Crystal record: TaTi2W3 (P4/mmm)

TaTi2W3 was modelled from TaNb2W3 (P4/mmm) by replacing Nb by Ti.

We optimised the atoms and lattice with plane-wave r2SCAN in our DFT code, keeping the symmetry. For comparison we relaxed it with the hybrid HSE06 (our DFT code).

Computing times, on virtual CPUs of a shared AMD EPYC server
Method | k-points | One run
r2SCAN (our DFT code) | 13×13×4 | 46 s on 1 CPU
SCAN (VASP) | 13×13×4 | not given
HSE06 (our DFT code) | 11×11×3 | 43 s on 4 CPUs
PBEsol+DMFT (w2dynamics) | 14×14×4 | not given
One run is the wall time to compute the 6-atom cell from scratch, at fixed geometry with those k-points, plus any analysis of its bands, orbitals and charges, which differs between methods. DMFT's k-points and times are for primitive cells, which can have fewer atoms, and one run covers its bands and all the iterations of its loop.

The plasma energy is the unscreened one, from the bands' slopes on the Fermi surface, which was sampled on a fine grid of its own, and not on the k-mesh. It is not the plasmon's energy, which is shifted by transitions between bands. Among metals that have been measured, Drude fits to optical data mostly come within 10% of such values for simple and noble metals. They are up to about 40% lower for transition metals and their compounds, and lower still for strongly correlated ones. The mean over directions is a root mean square. Spin-orbit coupling can matter with Ta and W: in tests on metals with 5d elements, it lowered the plasma energy by 5% typically and 17% at most. The resistivity is only the part that phonons cause in a perfect, ordered crystal, by the Boltzmann equation with harmonic phonons and no thermal expansion. In tests, half of 74 compounds measured 1.1 to 2 times r2SCAN's value, or 1.2 to 2.1 times PBEsol's, in part from their defects. A quarter measured more, carbides often several times as much, and a few about a third less than was computed. Spin-orbit coupling is left out, and can matter with Ta or W: in tests with Ta, W, Re, Ir and Pt, leaving it out put the resistivity 4 to 36% low. With a mean free path under about 3 nm a real metal's resistivity begins to saturate. That is left out, and may be why PBEsol puts titanium's and vanadium's about 25% high. Vanadium's is 60% high in r2SCAN, which makes its coupling too strong. The mean over directions is the inverse of the mean conductivity, and is near a polycrystal's value. HSE06 tends to make a metal's bands too wide and its moments too large, so a GGA is often nearer to measurement.

data_TaTi2W3
_symmetry_space_group_name_H-M 'P4/mmm'
_symmetry_Int_Tables_number 123
_cell_length_a 3.192
_cell_length_b 3.192
_cell_length_c 9.539
_cell_angle_alpha 90
_cell_angle_beta 90
_cell_angle_gamma 90
loop_
_atom_site_label
_atom_site_fract_x
_atom_site_fract_y
_atom_site_fract_z
Ti1 0 0 0.3358
Ta1 0 0 0
W1 0.5 0.5 0.5
W2 0.5 0.5 0.1693

At 0 K, r2SCAN finds no imaginary vibration in a supercell of 192 atoms. In r2SCAN it is unstable against its elements.

Formation energy (eV/atom): r2SCAN gives 0.059, HSE06 gives 0.115
Volume per atom (Å³): r2SCAN gives 16.20, HSE06 gives 16.16
Resistivity from phonons at 300 K (mean over directions), in μΩ cm: r2SCAN gives 24.43
Drude plasma energy (mean over directions), in eV: r2SCAN gives 7.38

It has no band gap in r2SCAN, and the states at the Fermi level are mainly W d and Ti d. It has none in HSE06 either. Dynamical mean-field theory (PBEsol+DMFT in w2dynamics; U = 3.7 eV and J = 0.57 eV on Ti d) describes the paramagnet at 600 K. Such results depend on U and J. The paramagnet is a Fermi liquid. It has a mass enhancement of 1.1 and no large unscreened d moment.